Relaxed structures: Ga3Al4P2As5

One point defect at a time was put into Ga3Al4P2As5: Al-on-Ga antisite (site 1 of 3); As-on-Ga antisite (site 3 of 3); Ga interstitial. The perfect cell has 56 atoms. Its lattice was held, and the atoms relaxed.

Ga3Al4P2As5 (R3m), relaxed in r2SCAN:
{"group": "R3m", "cell": {"a": 3.97, "c": 68.079}, "sites": [["Al", "3a", 0, 0, 0.0019], ["Al", "3a", 0, 0, 0.2868], ["Al", "3a", 0, 0, 0.5717], ["Al", "3a", 0, 0, 0.7144], ["As", "3a", 0, 0, 0.1058], ["As", "3a", 0, 0, 0.2507], ["As", "3a", 0, 0, 0.5356], ["As", "3a", 0, 0, 0.8207], ["As", "3a", 0, 0, 0.9658], ["Ga", "3a", 0, 0, 0.1418], ["Ga", "3a", 0, 0, 0.4268], ["Ga", "3a", 0, 0, 0.8566], ["P", "3a", 0, 0, 0.392], ["P", "3a", 0, 0, 0.6795]]}

Ga3Al4P2As5 (R3m), relaxed in PBEsol:
{"group": "R3m", "cell": {"a": 3.965, "c": 67.993}, "sites": [["Al", "3a", 0, 0, 0.2855], ["Al", "3a", 0, 0, 0.4283], ["Al", "3a", 0, 0, 0.7132], ["Al", "3a", 0, 0, 0.998], ["As", "3a", 0, 0, 0.0341], ["As", "3a", 0, 0, 0.1794], ["As", "3a", 0, 0, 0.4644], ["As", "3a", 0, 0, 0.7493], ["As", "3a", 0, 0, 0.8942], ["Ga", "3a", 0, 0, 0.1434], ["Ga", "3a", 0, 0, 0.5732], ["Ga", "3a", 0, 0, 0.8583], ["P", "3a", 0, 0, 0.3205], ["P", "3a", 0, 0, 0.608]]}

A neutral Al-on-Ga antisite (site 1 of 3) in Ga3Al4P2As5 (R3m), 56-atom cell, relaxed in r2SCAN:
{"group": "R3m", "cell": {"a": 7.94, "c": 68.079}, "sites": [["Al", "3a", 0, 0, 0.0733], ["Al", "3a", 0, 0, 0.2132], ["Al", "3a", 0, 0, 0.4982], ["Al", "3a", 0, 0, 0.7856], ["Al", "3a", 0, 0, 0.9283], ["Al", "9b", 0, 0.5, 0.4981], ["Al", "9b", 0, 0.5, 0.9283], ["Al", "9b", 0.1667, 0.3334, 0.5466], ["Al", "9b", 0.1668, 0.3336, 0.1189], ["As", "3a", 0, 0, 0.2493], ["As", "3a", 0, 0, 0.3942], ["As", "3a", 0, 0, 0.5343], ["As", "3a", 0, 0, 0.6793], ["As", "3a", 0, 0, 0.9644], ["As", "9b", 0, 0.5, 0.5342], ["As", "9b", 0, 0.5, 0.6793], ["As", "9b", 0.0001, 0.5, 0.9644], ["As", "9b", 0.1667, 0.3334, 0.5827], ["As", "9b", 0.1669, 0.3337, 0.7275], ["Ga", "3a", 0, 0, 0.3582], ["Ga", "3a", 0, 0, 0.6433], ["Ga", "9b", 0.0003, 0.5002, 0.3582], ["Ga", "9b", 0.1667, 0.3333, 0.9767], ["Ga", "9b", 0.1668, 0.3337, 0.4065], ["P", "3a", 0, 0, 0.1081], ["P", "3a", 0, 0, 0.8205], ["P", "9b", 0.1667, 0.3334, 0.4413], ["P", "9b", 0.1667, 0.3335, 0.1539]]}

A neutral Al-on-Ga antisite (site 1 of 3) in Ga3Al4P2As5 (R3m), 56-atom cell, relaxed in PBEsol:
{"group": "R3m", "cell": {"a": 7.931, "c": 67.993}, "sites": [["Al", "3a", 0, 0, 0.0717], ["Al", "3a", 0, 0, 0.2145], ["Al", "3a", 0, 0, 0.5019], ["Al", "3a", 0, 0, 0.7868], ["Al", "3a", 0, 0, 0.9267], ["Al", "9b", 0.0001, 0.5, 0.7868], ["Al", "9b", 0.0004, 0.5002, 0.2144], ["Al", "9b", 0.1667, 0.3334, 0.8353], ["Al", "9b", 0.1667, 0.3334, 0.405], ["As", "3a", 0, 0, 0.0356], ["As", "3a", 0, 0, 0.3207], ["As", "3a", 0, 0, 0.4658], ["As", "3a", 0, 0, 0.6058], ["As", "3a", 0, 0, 0.7507], ["As", "9b", 0, 0.5, 0.7507], ["As", "9b", 0.0001, 0.5001, 0.6058], ["As", "9b", 0.1667, 0.3333, 0.6539], ["As", "9b", 0.1667, 0.3334, 0.7992], ["As", "9b", 0.1667, 0.3334, 0.3689], ["Ga", "3a", 0, 0, 0.3566], ["Ga", "3a", 0, 0, 0.6417], ["Ga", "9b", 0, 0.5, 0.3566], ["Ga", "9b", 0.0003, 0.5001, 0.9268], ["Ga", "9b", 0.1668, 0.3337, 0.9751], ["P", "3a", 0, 0, 0.1795], ["P", "3a", 0, 0, 0.8919], ["P", "9b", 0.0001, 0.5, 0.892], ["P", "9b", 0.0002, 0.5001, 0.1795]]}

A neutral As-on-Ga antisite (site 3 of 3) in Ga3Al4P2As5 (R3m), 56-atom cell, relaxed in r2SCAN:
{"group": "R3m", "cell": {"a": 7.94, "c": 68.079}, "sites": [["Al", "3a", 0, 0, 0.2854], ["Al", "3a", 0, 0, 0.428], ["Al", "3a", 0, 0, 0.7121], ["Al", "3a", 0, 0, 0.9983], ["Al", "9b", 0.0009, 0.5005, 0.9979], ["Al", "9b", 0.0031, 0.5016, 0.4274], ["Al", "9b", 0.167, 0.3339, 0.0463], ["Al", "9b", 0.1672, 0.3344, 0.6191], ["As", "3a", 0, 0, 0.0343], ["As", "3a", 0, 0, 0.1433], ["As", "3a", 0, 0, 0.1822], ["As", "3a", 0, 0, 0.4642], ["As", "3a", 0, 0, 0.7479], ["As", "3a", 0, 0, 0.8942], ["As", "9b", 0.0007, 0.5003, 0.1795], ["As", "9b", 0.0015, 0.5008, 0.0338], ["As", "9b", 0.0148, 0.5074, 0.4633], ["As", "9b", 0.1669, 0.3338, 0.0824], ["As", "9b", 0.1683, 0.3365, 0.2283], ["Ga", "3a", 0, 0, 0.5744], ["Ga", "3a", 0, 0, 0.8583], ["Ga", "9b", 0.0004, 0.5002, 0.5733], ["Ga", "9b", 0.0022, 0.5011, 0.1436], ["Ga", "9b", 0.168, 0.3361, 0.1924], ["P", "3a", 0, 0, 0.3202], ["P", "3a", 0, 0, 0.6089], ["P", "9b", 0.0006, 0.5003, 0.6081], ["P", "9b", 0.167, 0.3341, 0.654]]}

A neutral As-on-Ga antisite (site 3 of 3) in Ga3Al4P2As5 (R3m), 56-atom cell, relaxed in PBEsol:
{"group": "R3m", "cell": {"a": 7.931, "c": 67.993}, "sites": [["Al", "3a", 0, 0, 0.0019], ["Al", "3a", 0, 0, 0.288], ["Al", "3a", 0, 0, 0.5719], ["Al", "3a", 0, 0, 0.7147], ["Al", "9b", 0.0006, 0.5003, 0.287], ["Al", "9b", 0.0011, 0.5006, 0.7143], ["Al", "9b", 0.1671, 0.3342, 0.3356], ["Al", "9b", 0.1683, 0.3367, 0.9058], ["As", "3a", 0, 0, 0.1057], ["As", "3a", 0, 0, 0.2521], ["As", "3a", 0, 0, 0.5357], ["As", "3a", 0, 0, 0.8183], ["As", "3a", 0, 0, 0.8567], ["As", "3a", 0, 0, 0.9658], ["As", "9b", 0.0003, 0.5001, 0.2509], ["As", "9b", 0.0026, 0.5013, 0.1051], ["As", "9b", 0.1669, 0.3339, 0.1537], ["As", "9b", 0.1675, 0.3351, 0.2996], ["As", "9b", 0.1743, 0.3485, 0.8699], ["Ga", "3a", 0, 0, 0.1416], ["Ga", "3a", 0, 0, 0.4257], ["Ga", "9b", 0.0027, 0.5013, 0.1409], ["Ga", "9b", 0.1669, 0.3337, 0.76], ["Ga", "9b", 0.168, 0.3361, 0.1896], ["P", "3a", 0, 0, 0.3912], ["P", "3a", 0, 0, 0.6799], ["P", "9b", 0.0007, 0.5004, 0.6794], ["P", "9b", 0.167, 0.3339, 0.7252]]}

A neutral Ga interstitial in Ga3Al4P2As5 (R3m), 56-atom cell, relaxed in r2SCAN:
{"group": "R3m", "cell": {"a": 7.94, "c": 68.079}, "sites": [["Al", "3a", 0, 0, 0.2161], ["Al", "3a", 0, 0, 0.4974], ["Al", "3a", 0, 0, 0.7841], ["Al", "3a", 0, 0, 0.9284], ["Al", "9b", 0.0042, 0.5021, 0.2135], ["Al", "9b", 0.011, 0.5055, 0.4969], ["Al", "9b", 0.1669, 0.3338, 0.1183], ["Al", "9b", 0.1689, 0.3378, 0.2623], ["As", "3a", 0, 0, 0.2514], ["As", "3a", 0, 0, 0.3939], ["As", "3a", 0, 0, 0.5337], ["As", "3a", 0, 0, 0.6798], ["As", "3a", 0, 0, 0.9644], ["As", "9b", 0.0005, 0.5002, 0.6794], ["As", "9b", 0.0006, 0.5003, 0.2495], ["As", "9b", 0.0045, 0.5023, 0.5345], ["As", "9b", 0.167, 0.334, 0.7275], ["As", "9b", 0.1673, 0.3347, 0.2982], ["Ga", "3a", 0, 0, 0.0732], ["Ga", "3a", 0, 0, 0.1786], ["Ga", "3a", 0, 0, 0.3581], ["Ga", "3a", 0, 0, 0.644], ["Ga", "9b", 0.0006, 0.5003, 0.0728], ["Ga", "9b", 0.0007, 0.5004, 0.6435], ["Ga", "9b", 0.167, 0.334, 0.6917], ["P", "3a", 0, 0, 0.108], ["P", "3a", 0, 0, 0.819], ["P", "9b", 0.0007, 0.5004, 0.1076], ["P", "9b", 0.1687, 0.3373, 0.1533]]}

A neutral Ga interstitial in Ga3Al4P2As5 (R3m), 56-atom cell, relaxed in PBEsol:
{"group": "R3m", "cell": {"a": 7.931, "c": 67.993}, "sites": [["Al", "3a", 0, 0, 0.0716], ["Al", "3a", 0, 0, 0.2164], ["Al", "3a", 0, 0, 0.5027], ["Al", "3a", 0, 0, 0.7836], ["Al", "9b", 0.0055, 0.5027, 0.0709], ["Al", "9b", 0.1667, 0.3335, 0.5483], ["Al", "9b", 0.169, 0.338, 0.1199], ["Al", "9b", 0.1732, 0.3465, 0.8366], ["As", "3a", 0, 0, 0.0356], ["As", "3a", 0, 0, 0.3201], ["As", "3a", 0, 0, 0.4665], ["As", "3a", 0, 0, 0.6061], ["As", "3a", 0, 0, 0.7483], ["As", "9b", 0.0006, 0.5003, 0.6057], ["As", "9b", 0.0016, 0.5008, 0.035], ["As", "9b", 0.1668, 0.3336, 0.0839], ["As", "9b", 0.167, 0.3339, 0.6539], ["As", "9b", 0.1684, 0.3369, 0.799], ["Ga", "3a", 0, 0, 0.3558], ["Ga", "3a", 0, 0, 0.6419], ["Ga", "3a", 0, 0, 0.8215], ["Ga", "3a", 0, 0, 0.9268], ["Ga", "9b", 0.0008, 0.5004, 0.6416], ["Ga", "9b", 0.1671, 0.3342, 0.6898], ["Ga", "9b", 0.1672, 0.3344, 0.2605], ["P", "3a", 0, 0, 0.1815], ["P", "3a", 0, 0, 0.892], ["P", "9b", 0.0022, 0.5011, 0.18], ["P", "9b", 0.1674, 0.3349, 0.2257]]}
